Relaxed structures: TaWMoN3

One point defect at a time was put into TaWMoN3: Mo vacancy; Mo-on-Ta antisite. The perfect cell has 24 atoms. Its lattice was held, and the atoms relaxed.

A neutral Mo vacancy in TaWMoN3 (R3), 24-atom cell, relaxed in r2SCAN (VASP):
{"group": "R3", "cell": {"a": 10.033, "c": 8.587}, "sites": [["Mo", "9b", 0.1647, 0.8299, 0.833], ["N", "9b", 0.0004, 0.3372, 0.9995], ["N", "9b", 0.0018, 0.8301, 0.6753], ["N", "9b", 0.0028, 0.8331, 0.3241], ["N", "9b", 0.0031, 0.836, 0.0015], ["Ta", "3a", 0, 0, 0.8253], ["Ta", "9b", 0.17, 0.8298, 0.1666], ["W", "3a", 0, 0, 0.1738], ["W", "9b", 0.0005, 0.5011, 0.167]]}

A neutral Mo vacancy in TaWMoN3 (R3), 24-atom cell, relaxed in PBEsol (VASP):
{"group": "R3", "cell": {"a": 9.973, "c": 8.546}, "sites": [["Mo", "9b", 0.1648, 0.8301, 0.8333], ["N", "9b", 0.0023, 0.8302, 0.6748], ["N", "9b", 0.0025, 0.8355, 0.0011], ["N", "9b", 0.0026, 0.8334, 0.3248], ["N", "9b", 0.0035, 0.3334, 0.3329], ["Ta", "3a", 0, 0, 0.8258], ["Ta", "9b", 0.1696, 0.8298, 0.1665], ["W", "3a", 0, 0, 0.1735], ["W", "9b", 0.0006, 0.5016, 0.1668]]}

A neutral Mo-on-Ta antisite in TaWMoN3 (R3), 24-atom cell, relaxed in r2SCAN (VASP):
{"group": "R3", "cell": {"a": 10.033, "c": 8.587}, "sites": [["Mo", "3a", 0, 0, 0.5024], ["Mo", "3a", 0, 0, 0.8333], ["Mo", "9b", 0.0015, 0.5016, 0.4998], ["N", "9b", 0.0023, 0.3338, 0.3335], ["N", "9b", 0.0025, 0.8337, 0.3334], ["N", "9b", 0.1644, 0.6667, 0.3287], ["N", "9b", 0.1652, 0.1651, 0.0045], ["Ta", "9b", 0.1668, 0.8329, 0.1655], ["W", "3a", 0, 0, 0.1675], ["W", "9b", 0.1674, 0.8301, 0.5003]]}

A neutral Mo-on-Ta antisite in TaWMoN3 (R3), 24-atom cell, relaxed in PBEsol (VASP):
{"group": "R3", "cell": {"a": 9.973, "c": 8.546}, "sites": [["Mo", "3a", 0, 0, 0.5017], ["Mo", "3a", 0, 0, 0.8328], ["Mo", "9b", 0.002, 0.5018, 0.5], ["N", "9b", 0.0003, 0.8317, 0.6629], ["N", "9b", 0.0019, 0.3341, 0.3335], ["N", "9b", 0.0022, 0.8338, 0.3335], ["N", "9b", 0.1657, 0.165, 0.0037], ["Ta", "9b", 0.1667, 0.8329, 0.1656], ["W", "3a", 0, 0, 0.1669], ["W", "9b", 0.1675, 0.8306, 0.5003]]}
